Computed properties of WGeNi (I4mm)

This crystal was derived from WGeSi (I4mm; itself made from WSi2 by substitution) by replacing Si by Ni.

We optimised the atoms and lattice with plane-wave PBE in VASP, keeping the symmetry. For comparison we relaxed it with the machine-learned potential SevenNet-l3i5.

Computing times, on virtual CPUs of a shared server
Method | k-points | One run
PBE (VASP) | 12×12×12 | 62 s on 1 CPU
SevenNet-l3i5 | n/a | under 1 s on 1 CPU
One run is the wall time to compute the 3-atom cell from scratch, at fixed geometry with those k-points, plus any analysis of its bands, orbitals and charges, which differs between methods.

The cell's proportions changed by 61% as it relaxed. A machine-learned potential finds that this structure, once disturbed, distorts and gains at least 53 meV per atom. The density of states is a broadened average over interpolated bands, and can be 20% or more from the value at the Fermi level itself. The orbitals' densities at the program's own Fermi level add up to more than the PBE density of states. Two such values in three are over 10% too low, and some by half. The properties listed below are for a state with no moment on Ni. The Fermi velocity is from interpolated bands, which at times puts it 10 to 20% too low.

{"space_group": "I4mm (No. 107)", "abc_angstrom": [2.775, 2.775, 10.951], "angles": [90, 90, 90], "sites": [["Ni", "2a", 0, 0, 0.6691], ["Ge", "2a", 0, 0, 0.3227], ["W", "2a", 0, 0, 0.0082]]}

Formation energy (eV/atom): PBE gives 0.154, SevenNet-l3i5 gives 0.087
Volume per atom (Å³): PBE gives 14.06, SevenNet-l3i5 gives 14.68
Density of states at E_F (states/eV per atom): PBE gives 0.25
Mean Fermi velocity (10⁵ m/s): PBE gives 3.0

It has no band gap in PBE, and the states at the Fermi level are mainly W d and Ni d.

At 0 K, SevenNet-l3i5 finds it unstable against strain. In PBE it is unstable against its elements.